Relaxed structures: C26H10F4S4

Hydrostatic pressure was applied to C26H10F4S4. The atoms and the lattice relaxed at each pressure.

C26H10F4S4 (P21/c), relaxed in r2SCAN+D3(BJ) (our DFT code) (doubtful: two programs disagree under rVV10):
{"group": "P2_1/c", "cell": {"a": 3.799, "b": 12.387, "c": 21.244, "beta": 98.4}, "sites": [["C", "4e", 0.0192, 0.5731, 0.9529], ["C", "4e", 0.074, 0.105, 0.4896], ["C", "4e", 0.0964, 0.0342, 0.4388], ["C", "4e", 0.1401, 0.0088, 0.3215], ["C", "4e", 0.1416, 0.5449, 0.6672], ["C", "4e", 0.164, 0.5446, 0.6028], ["C", "4e", 0.1811, 0.0674, 0.3775], ["C", "4e", 0.2433, 0.0667, 0.2701], ["C", "4e", 0.2463, 0.0466, 0.2036], ["C", "4e", 0.2918, 0.0458, 0.0739], ["C", "4e", 0.3664, 0.1697, 0.2878], ["C", "4e", 0.3733, 0.1373, 0.1735], ["C", "4e", 0.3997, 0.1374, 0.109], ["F", "4e", 0.0383, 0.651, 0.9098], ["F", "4e", 0.1424, 0.2105, 0.4831], ["H", "4e", 0.0308, 0.5716, 0.8172], ["H", "4e", 0.0374, 0.6144, 0.6893], ["H", "4e", 0.0803, 0.6152, 0.5745], ["H", "4e", 0.3065, 0.045, 0.0235], ["H", "4e", 0.4983, 0.7067, 0.4134], ["S", "4e", 0.3508, 0.1971, 0.366], ["S", "4e", 0.4852, 0.2452, 0.2262]]}

C26H10F4S4 (P21/c), relaxed in rVV10 (our DFT code) (doubtful: two programs disagree under rVV10):
{"group": "P2_1/c", "cell": {"a": 3.801, "b": 12.332, "c": 21.296, "beta": 98.78}, "sites": [["C", "4e", 0.0204, 0.574, 0.9529], ["C", "4e", 0.076, 0.106, 0.4896], ["C", "4e", 0.0992, 0.0344, 0.4387], ["C", "4e", 0.1458, 0.0087, 0.3212], ["C", "4e", 0.1474, 0.546, 0.6666], ["C", "4e", 0.1689, 0.5461, 0.6019], ["C", "4e", 0.1851, 0.0678, 0.3774], ["C", "4e", 0.2488, 0.0674, 0.2697], ["C", "4e", 0.2519, 0.0468, 0.2031], ["C", "4e", 0.2964, 0.0453, 0.0729], ["C", "4e", 0.3701, 0.1716, 0.2875], ["C", "4e", 0.378, 0.1384, 0.1727], ["C", "4e", 0.4044, 0.1381, 0.108], ["F", "4e", 0.0411, 0.6535, 0.9092], ["F", "4e", 0.1474, 0.2135, 0.483], ["H", "4e", 0.0373, 0.5728, 0.8167], ["H", "4e", 0.0429, 0.6163, 0.6888], ["H", "4e", 0.0846, 0.6176, 0.5735], ["H", "4e", 0.3101, 0.0442, 0.0222], ["H", "4e", 0.4942, 0.7082, 0.4145], ["S", "4e", 0.3542, 0.1998, 0.3661], ["S", "4e", 0.4881, 0.2485, 0.2256]]}

C26H10F4S4 (P21/c), relaxed in HSE06+D3(BJ) (our DFT code):
{"group": "P2_1/c", "cell": {"a": 3.833, "b": 12.39, "c": 21.27, "beta": 97.91}, "sites": [["C", "4e", 0.0209, 0.5732, 0.9532], ["C", "4e", 0.0702, 0.1049, 0.4892], ["C", "4e", 0.0939, 0.0338, 0.4389], ["C", "4e", 0.1375, 0.0083, 0.322], ["C", "4e", 0.1437, 0.5458, 0.668], ["C", "4e", 0.1683, 0.5456, 0.6038], ["C", "4e", 0.1781, 0.0669, 0.3774], ["C", "4e", 0.241, 0.0657, 0.2705], ["C", "4e", 0.2462, 0.0455, 0.2041], ["C", "4e", 0.296, 0.0445, 0.0751], ["C", "4e", 0.3624, 0.1682, 0.2878], ["C", "4e", 0.3734, 0.1358, 0.1742], ["C", "4e", 0.4014, 0.1358, 0.1099], ["F", "4e", 0.0414, 0.6507, 0.9106], ["F", "4e", 0.1353, 0.2096, 0.4823], ["H", "4e", 0.0298, 0.5722, 0.8179], ["H", "4e", 0.04, 0.6153, 0.69], ["H", "4e", 0.0863, 0.6162, 0.5756], ["H", "4e", 0.3118, 0.0436, 0.0247], ["H", "4e", 0.4968, 0.705, 0.4125], ["S", "4e", 0.3465, 0.1956, 0.3656], ["S", "4e", 0.4824, 0.2433, 0.2264]]}

C26H10F4S4 (P21/c), at 0.5 GPa, relaxed in r2SCAN+D3(BJ) (our DFT code):
{"group": "P2_1/c", "cell": {"a": 3.728, "b": 12.302, "c": 21.11, "beta": 99.27}, "sites": [["C", "4e", 0.0201, 0.5734, 0.9527], ["C", "4e", 0.075, 0.1057, 0.4898], ["C", "4e", 0.098, 0.0346, 0.4388], ["C", "4e", 0.1461, 0.0087, 0.3211], ["C", "4e", 0.1507, 0.5454, 0.666], ["C", "4e", 0.1726, 0.545, 0.6012], ["C", "4e", 0.1838, 0.0682, 0.3773], ["C", "4e", 0.2477, 0.0674, 0.2695], ["C", "4e", 0.2522, 0.0472, 0.2027], ["C", "4e", 0.2976, 0.0468, 0.0724], ["C", "4e", 0.3668, 0.1719, 0.2874], ["C", "4e", 0.3761, 0.1392, 0.1726], ["C", "4e", 0.4032, 0.1394, 0.1078], ["F", "4e", 0.0401, 0.6516, 0.9093], ["F", "4e", 0.1446, 0.2119, 0.4835], ["H", "4e", 0.0395, 0.5728, 0.8166], ["H", "4e", 0.0481, 0.6159, 0.6881], ["H", "4e", 0.091, 0.6164, 0.5726], ["H", "4e", 0.3117, 0.0462, 0.0216], ["H", "4e", 0.4966, 0.7096, 0.4145], ["S", "4e", 0.3493, 0.1995, 0.3659], ["S", "4e", 0.4827, 0.2485, 0.2256]]}

C26H10F4S4 (P21/c), at 0.5 GPa, relaxed in rVV10 (our DFT code):
{"group": "P2_1/c", "cell": {"a": 3.736, "b": 12.278, "c": 21.18, "beta": 99.65}, "sites": [["C", "4e", 0.0198, 0.5743, 0.9527], ["C", "4e", 0.0774, 0.1064, 0.4897], ["C", "4e", 0.1002, 0.0345, 0.4386], ["C", "4e", 0.1509, 0.0082, 0.3208], ["C", "4e", 0.1569, 0.5469, 0.6654], ["C", "4e", 0.1783, 0.5467, 0.6004], ["C", "4e", 0.1868, 0.068, 0.3772], ["C", "4e", 0.2523, 0.0675, 0.2692], ["C", "4e", 0.2575, 0.0468, 0.2023], ["C", "4e", 0.3022, 0.0458, 0.0715], ["C", "4e", 0.369, 0.1729, 0.2871], ["C", "4e", 0.38, 0.1395, 0.1719], ["C", "4e", 0.4072, 0.1395, 0.107], ["F", "4e", 0.0398, 0.654, 0.9088], ["F", "4e", 0.1508, 0.2144, 0.4833], ["H", "4e", 0.0456, 0.5743, 0.8162], ["H", "4e", 0.0549, 0.6181, 0.6876], ["H", "4e", 0.097, 0.6189, 0.5717], ["H", "4e", 0.3151, 0.0451, 0.0206], ["H", "4e", 0.4937, 0.7103, 0.4154], ["S", "4e", 0.3507, 0.2013, 0.366], ["S", "4e", 0.4837, 0.2492, 0.7251]]}

C26H10F4S4 (P21/c), at 0.5 GPa, relaxed in HSE06+D3(BJ) (our DFT code):
{"group": "P2_1/c", "cell": {"a": 3.753, "b": 12.294, "c": 21.126, "beta": 98.78}, "sites": [["C", "4e", 0.0214, 0.5736, 0.9529], ["C", "4e", 0.0717, 0.1058, 0.4894], ["C", "4e", 0.0955, 0.0344, 0.4388], ["C", "4e", 0.1423, 0.0085, 0.3214], ["C", "4e", 0.151, 0.5461, 0.6665], ["C", "4e", 0.1749, 0.5457, 0.602], ["C", "4e", 0.1806, 0.0679, 0.3771], ["C", "4e", 0.245, 0.0669, 0.2697], ["C", "4e", 0.2509, 0.0464, 0.2031], ["C", "4e", 0.3007, 0.0457, 0.0733], ["C", "4e", 0.3635, 0.1707, 0.2874], ["C", "4e", 0.3765, 0.138, 0.1731], ["C", "4e", 0.4048, 0.1381, 0.1085], ["F", "4e", 0.0423, 0.6514, 0.9099], ["F", "4e", 0.1382, 0.2114, 0.4827], ["H", "4e", 0.0364, 0.573, 0.817], ["H", "4e", 0.0485, 0.6166, 0.6886], ["H", "4e", 0.0942, 0.6172, 0.5735], ["H", "4e", 0.3158, 0.045, 0.0226], ["H", "4e", 0.4947, 0.7082, 0.4139], ["S", "4e", 0.3459, 0.1983, 0.3656], ["S", "4e", 0.4813, 0.247, 0.2258]]}

C26H10F4S4 (P21/c), at 0.5 GPa, relaxed in rev-vdW-DF2 (CP2K):
{"group": "P2_1/c", "cell": {"a": 3.689, "b": 12.322, "c": 21.255, "beta": 99.72}, "sites": [["C", "4e", 0.0183, 0.5733, 0.9526], ["C", "4e", 0.077, 0.1062, 0.49], ["C", "4e", 0.0987, 0.0353, 0.4387], ["C", "4e", 0.1432, 0.0096, 0.3211], ["C", "4e", 0.1468, 0.5455, 0.6665], ["C", "4e", 0.1699, 0.5456, 0.6018], ["C", "4e", 0.1848, 0.0689, 0.3776], ["C", "4e", 0.2479, 0.0684, 0.2699], ["C", "4e", 0.2518, 0.0477, 0.2033], ["C", "4e", 0.2995, 0.0461, 0.0731], ["C", "4e", 0.3715, 0.173, 0.2879], ["C", "4e", 0.38, 0.1396, 0.1732], ["C", "4e", 0.4084, 0.1393, 0.1085], ["F", "4e", 0.0363, 0.6525, 0.9085], ["F", "4e", 0.1495, 0.2142, 0.4841], ["H", "4e", 0.0321, 0.5722, 0.8163], ["H", "4e", 0.0404, 0.616, 0.6886], ["H", "4e", 0.0855, 0.6175, 0.5731], ["H", "4e", 0.3136, 0.0451, 0.0223], ["H", "4e", 0.4882, 0.7095, 0.4138], ["S", "4e", 0.3564, 0.2011, 0.3667], ["S", "4e", 0.4899, 0.2499, 0.7262]]}

C26H10F4S4 (P21/c), at 1 GPa, relaxed in r2SCAN+D3(BJ) (our DFT code) (doubtful: two programs disagree under rVV10):
{"group": "P2_1/c", "cell": {"a": 3.676, "b": 12.191, "c": 21.039, "beta": 99.42}, "sites": [["C", "4e", 0.02, 0.5739, 0.9524], ["C", "4e", 0.0763, 0.1067, 0.4899], ["C", "4e", 0.0994, 0.0352, 0.4387], ["C", "4e", 0.1471, 0.0091, 0.3208], ["C", "4e", 0.1507, 0.5455, 0.6653], ["C", "4e", 0.1722, 0.5451, 0.6002], ["C", "4e", 0.1861, 0.0691, 0.3772], ["C", "4e", 0.2499, 0.0684, 0.2691], ["C", "4e", 0.2541, 0.048, 0.2021], ["C", "4e", 0.2985, 0.0475, 0.0714], ["C", "4e", 0.3706, 0.1738, 0.2871], ["C", "4e", 0.3791, 0.1408, 0.1719], ["C", "4e", 0.4064, 0.1409, 0.1069], ["F", "4e", 0.0399, 0.6525, 0.9087], ["F", "4e", 0.1471, 0.2139, 0.4837], ["H", "4e", 0.0381, 0.573, 0.8161], ["H", "4e", 0.0464, 0.6165, 0.6874], ["H", "4e", 0.089, 0.6172, 0.5716], ["H", "4e", 0.3123, 0.0469, 0.0205], ["H", "4e", 0.4916, 0.7115, 0.4154], ["S", "4e", 0.353, 0.2016, 0.3658], ["S", "4e", 0.4867, 0.2489, 0.7251]]}

C26H10F4S4 (P21/c), at 1 GPa, relaxed in rVV10 (our DFT code) (doubtful: two programs disagree under rVV10):
{"group": "P2_1/c", "cell": {"a": 3.686, "b": 12.189, "c": 21.112, "beta": 99.81}, "sites": [["C", "4e", 0.0202, 0.5746, 0.9525], ["C", "4e", 0.0782, 0.1072, 0.4899], ["C", "4e", 0.1013, 0.035, 0.4386], ["C", "4e", 0.1523, 0.0085, 0.3205], ["C", "4e", 0.1575, 0.5468, 0.6648], ["C", "4e", 0.1782, 0.5466, 0.5996], ["C", "4e", 0.1886, 0.0687, 0.3771], ["C", "4e", 0.2544, 0.0684, 0.2688], ["C", "4e", 0.2593, 0.0476, 0.2018], ["C", "4e", 0.3031, 0.0466, 0.0706], ["C", "4e", 0.3719, 0.1747, 0.2868], ["C", "4e", 0.3826, 0.141, 0.1713], ["C", "4e", 0.4098, 0.1408, 0.1063], ["F", "4e", 0.0407, 0.6546, 0.9083], ["F", "4e", 0.1524, 0.216, 0.4835], ["H", "4e", 0.0453, 0.5745, 0.8157], ["H", "4e", 0.0541, 0.6184, 0.687], ["H", "4e", 0.0956, 0.6194, 0.5707], ["H", "4e", 0.3155, 0.046, 0.0195], ["H", "4e", 0.4898, 0.7121, 0.4163], ["S", "4e", 0.3537, 0.2031, 0.366], ["S", "4e", 0.4867, 0.2469, 0.7246]]}

C26H10F4S4 (P21/c), at 1 GPa, relaxed in HSE06+D3(BJ) (our DFT code):
{"group": "P2_1/c", "cell": {"a": 3.694, "b": 12.183, "c": 21.05, "beta": 98.98}, "sites": [["C", "4e", 0.021, 0.574, 0.9526], ["C", "4e", 0.0732, 0.1067, 0.4895], ["C", "4e", 0.0968, 0.0349, 0.4387], ["C", "4e", 0.1432, 0.0089, 0.321], ["C", "4e", 0.1505, 0.5462, 0.6658], ["C", "4e", 0.1736, 0.5459, 0.601], ["C", "4e", 0.1831, 0.0688, 0.377], ["C", "4e", 0.2473, 0.0678, 0.2693], ["C", "4e", 0.2526, 0.0471, 0.2024], ["C", "4e", 0.3012, 0.0463, 0.0722], ["C", "4e", 0.3677, 0.1727, 0.287], ["C", "4e", 0.3795, 0.1395, 0.1723], ["C", "4e", 0.4078, 0.1394, 0.1075], ["F", "4e", 0.0415, 0.6523, 0.9093], ["F", "4e", 0.1414, 0.2132, 0.483], ["H", "4e", 0.0347, 0.5732, 0.8165], ["H", "4e", 0.0461, 0.6171, 0.6879], ["H", "4e", 0.0909, 0.6179, 0.5724], ["H", "4e", 0.3156, 0.0456, 0.0213], ["H", "4e", 0.4895, 0.7099, 0.4149], ["S", "4e", 0.3507, 0.2004, 0.3655], ["S", "4e", 0.4857, 0.2496, 0.2252]]}

C26H10F4S4 (P21/c), at 1.5 GPa, relaxed in r2SCAN+D3(BJ) (our DFT code):
{"group": "P2_1/c", "cell": {"a": 3.635, "b": 12.097, "c": 20.983, "beta": 99.58}, "sites": [["C", "4e", 0.0183, 0.5744, 0.9522], ["C", "4e", 0.0793, 0.1075, 0.49], ["C", "4e", 0.1007, 0.0353, 0.4387], ["C", "4e", 0.1486, 0.0088, 0.3205], ["C", "4e", 0.1515, 0.5463, 0.6647], ["C", "4e", 0.172, 0.5459, 0.5995], ["C", "4e", 0.1886, 0.0693, 0.377], ["C", "4e", 0.2528, 0.0684, 0.2688], ["C", "4e", 0.2567, 0.0478, 0.2017], ["C", "4e", 0.2996, 0.0474, 0.0706], ["C", "4e", 0.3747, 0.1746, 0.2868], ["C", "4e", 0.3827, 0.1413, 0.1714], ["C", "4e", 0.41, 0.1413, 0.1063], ["F", "4e", 0.0364, 0.6533, 0.9082], ["F", "4e", 0.1533, 0.2154, 0.4839], ["H", "4e", 0.0371, 0.5737, 0.8158], ["H", "4e", 0.0457, 0.6176, 0.6869], ["H", "4e", 0.0869, 0.6184, 0.5707], ["H", "4e", 0.3123, 0.0469, 0.0195], ["H", "4e", 0.4864, 0.7123, 0.4161], ["S", "4e", 0.3576, 0.2027, 0.3658], ["S", "4e", 0.4911, 0.2474, 0.7247]]}

C26H10F4S4 (P21/c), at 1.5 GPa, relaxed in rVV10 (our DFT code):
{"group": "P2_1/c", "cell": {"a": 3.65, "b": 12.108, "c": 21.073, "beta": 99.96}, "sites": [["C", "4e", 0.0185, 0.575, 0.9523], ["C", "4e", 0.0809, 0.1078, 0.49], ["C", "4e", 0.1023, 0.0352, 0.4385], ["C", "4e", 0.1529, 0.0086, 0.3202], ["C", "4e", 0.1568, 0.5472, 0.6644], ["C", "4e", 0.1762, 0.547, 0.599], ["C", "4e", 0.1911, 0.0692, 0.3769], ["C", "4e", 0.2566, 0.0688, 0.2685], ["C", "4e", 0.2609, 0.0477, 0.2014], ["C", "4e", 0.3034, 0.0467, 0.07], ["C", "4e", 0.376, 0.1757, 0.2866], ["C", "4e", 0.3857, 0.1417, 0.1709], ["C", "4e", 0.4127, 0.1415, 0.1057], ["F", "4e", 0.0368, 0.6554, 0.9079], ["F", "4e", 0.1578, 0.2173, 0.4837], ["H", "4e", 0.0433, 0.5748, 0.8153], ["H", "4e", 0.0513, 0.6191, 0.6866], ["H", "4e", 0.0914, 0.6201, 0.57], ["H", "4e", 0.3149, 0.0462, 0.0187], ["H", "4e", 0.4848, 0.713, 0.4168], ["S", "4e", 0.3588, 0.2043, 0.3658], ["S", "4e", 0.4909, 0.2454, 0.7243]]}

C26H10F4S4 (P21/c), at 1.5 GPa, relaxed in HSE06+D3(BJ) (our DFT code):
{"group": "P2_1/c", "cell": {"a": 3.649, "b": 12.084, "c": 20.995, "beta": 99.15}, "sites": [["C", "4e", 0.0193, 0.5746, 0.9525], ["C", "4e", 0.0763, 0.1076, 0.4897], ["C", "4e", 0.0983, 0.035, 0.4387], ["C", "4e", 0.1443, 0.0086, 0.3207], ["C", "4e", 0.1498, 0.5469, 0.6652], ["C", "4e", 0.1718, 0.5467, 0.6003], ["C", "4e", 0.1855, 0.069, 0.3768], ["C", "4e", 0.2499, 0.068, 0.2689], ["C", "4e", 0.2546, 0.0471, 0.2019], ["C", "4e", 0.3009, 0.0461, 0.0713], ["C", "4e", 0.372, 0.1736, 0.2867], ["C", "4e", 0.3827, 0.1401, 0.1718], ["C", "4e", 0.4106, 0.1398, 0.1068], ["F", "4e", 0.0385, 0.6532, 0.9089], ["F", "4e", 0.1477, 0.2148, 0.4832], ["H", "4e", 0.0331, 0.5741, 0.8161], ["H", "4e", 0.0435, 0.6183, 0.6874], ["H", "4e", 0.0869, 0.6193, 0.5716], ["H", "4e", 0.3143, 0.0455, 0.0203], ["H", "4e", 0.4848, 0.7107, 0.4157], ["S", "4e", 0.3556, 0.2015, 0.3654], ["S", "4e", 0.4906, 0.2489, 0.7247]]}

C26H10F4S4 (P21/c), at 1.5 GPa, relaxed in rev-vdW-DF2 (CP2K):
{"group": "P2_1/c", "cell": {"a": 3.597, "b": 12.192, "c": 21.07, "beta": 99.51}, "sites": [["C", "4e", 0.0293, 0.5462, 0.5999], ["C", "4e", 0.0431, 0.6411, 0.3282], ["C", "4e", 0.102, 0.6069, 0.0096], ["C", "4e", 0.1101, 0.0737, 0.548], ["C", "4e", 0.1475, 0.0482, 0.202], ["C", "4e", 0.1604, 0.5464, 0.4288], ["C", "4e", 0.1812, 0.546, 0.6652], ["C", "4e", 0.1969, 0.1751, 0.2872], ["C", "4e", 0.2019, 0.6405, 0.3932], ["C", "4e", 0.2232, 0.5357, 0.0615], ["C", "4e", 0.2855, 0.0693, 0.269], ["C", "4e", 0.4338, 0.5698, 0.1229], ["C", "4e", 0.4951, 0.0098, 0.3204], ["F", "4e", 0.1927, 0.7157, 0.0155], ["F", "4e", 0.2136, 0.153, 0.593], ["H", "4e", 0.0589, 0.6188, 0.571], ["H", "4e", 0.2757, 0.5455, 0.48], ["H", "4e", 0.3352, 0.617, 0.6873], ["H", "4e", 0.3537, 0.7112, 0.4156], ["H", "4e", 0.4002, 0.0727, 0.6848], ["S", "4e", 0.0464, 0.7469, 0.7749], ["S", "4e", 0.3705, 0.2034, 0.3664]]}

C26H10F4S4 (P21/c), at 2 GPa, relaxed in r2SCAN+D3(BJ) (our DFT code):
{"group": "P2_1/c", "cell": {"a": 3.597, "b": 12.043, "c": 20.932, "beta": 99.8}, "sites": [["C", "4e", 0.0174, 0.5745, 0.952], ["C", "4e", 0.0805, 0.1079, 0.4901], ["C", "4e", 0.1013, 0.0356, 0.4386], ["C", "4e", 0.1495, 0.0091, 0.3203], ["C", "4e", 0.1529, 0.5463, 0.6643], ["C", "4e", 0.1728, 0.5459, 0.5989], ["C", "4e", 0.1899, 0.0698, 0.3769], ["C", "4e", 0.2546, 0.0691, 0.2686], ["C", "4e", 0.2586, 0.0483, 0.2014], ["C", "4e", 0.3013, 0.0478, 0.07], ["C", "4e", 0.3773, 0.1758, 0.2867], ["C", "4e", 0.3855, 0.1423, 0.171], ["C", "4e", 0.4129, 0.1421, 0.1058], ["F", "4e", 0.0344, 0.6537, 0.9078], ["F", "4e", 0.156, 0.2162, 0.4841], ["H", "4e", 0.0366, 0.5738, 0.8154], ["H", "4e", 0.0461, 0.618, 0.6865], ["H", "4e", 0.0869, 0.6188, 0.57], ["H", "4e", 0.3138, 0.0474, 0.0188], ["H", "4e", 0.4824, 0.7133, 0.4166], ["S", "4e", 0.36, 0.2039, 0.3658], ["S", "4e", 0.4934, 0.2459, 0.7244]]}

C26H10F4S4 (P21/c), at 2 GPa, relaxed in rVV10 (our DFT code):
{"group": "P2_1/c", "cell": {"a": 3.614, "b": 12.054, "c": 20.981, "beta": 99.63}, "sites": [["C", "4e", 0.0187, 0.5471, 0.5983], ["C", "4e", 0.0468, 0.6424, 0.3294], ["C", "4e", 0.1019, 0.6083, 0.0099], ["C", "4e", 0.1135, 0.0751, 0.5479], ["C", "4e", 0.1392, 0.0479, 0.2011], ["C", "4e", 0.1666, 0.5471, 0.4306], ["C", "4e", 0.169, 0.5474, 0.6639], ["C", "4e", 0.1956, 0.1766, 0.2865], ["C", "4e", 0.205, 0.6422, 0.3947], ["C", "4e", 0.2257, 0.5354, 0.0615], ["C", "4e", 0.2785, 0.069, 0.2684], ["C", "4e", 0.4382, 0.5696, 0.1231], ["C", "4e", 0.4862, 0.0086, 0.3201], ["F", "4e", 0.1929, 0.7181, 0.0162], ["F", "4e", 0.2204, 0.1556, 0.5927], ["H", "4e", 0.0459, 0.6206, 0.5693], ["H", "4e", 0.2804, 0.5468, 0.482], ["H", "4e", 0.3197, 0.6196, 0.6861], ["H", "4e", 0.3533, 0.714, 0.4172], ["H", "4e", 0.4133, 0.0751, 0.6849], ["S", "4e", 0.0441, 0.744, 0.7759], ["S", "4e", 0.372, 0.2053, 0.3659]]}
